Relaxed structures: IrPd2

In IrPd2, one Ir atom in 9 was replaced by Co or Cu. All runs used one cell of 27 atoms, in which the atoms and the lattice relaxed.

IrPd2 (P-3m1), relaxed in PBE (VASP):
{"group": "P-3m1", "cell": {"a": 2.766, "c": 6.763}, "sites": [["Ir", "1a", 0, 0, 0], ["Pd", "2d", "1/3", "2/3", 0.3294]]}

Co substituting for Ir in IrPd2 (P-3m1), 1 in 9, spin-polarized, relaxed in PBE (VASP):
{"group": "R-3m", "cell": {"a": 8.275, "c": 20.273}, "sites": [["Co", "3a", 0, 0, 0], ["Ir", "6c", 0, 0, 0.3322], ["Ir", "18f", 0, 0.3337, 0], ["Pd", "18h", 0.11, 0.22, 0.8918], ["Pd", "18h", 0.1109, 0.2219, 0.2225], ["Pd", "18h", 0.1111, 0.5555, 0.2239]]}

Cu substituting for Ir in IrPd2 (P-3m1), 1 in 9, relaxed in PBE (VASP):
{"group": "R-3m", "cell": {"a": 8.286, "c": 20.272}, "sites": [["Cu", "3a", 0, 0, 0], ["Ir", "6c", 0, 0, 0.3311], ["Ir", "18f", 0, 0.3379, 0], ["Pd", "18h", 0.1105, 0.221, 0.8922], ["Pd", "18h", 0.1108, 0.2217, 0.2215], ["Pd", "18h", 0.1111, 0.2221, 0.5575]]}
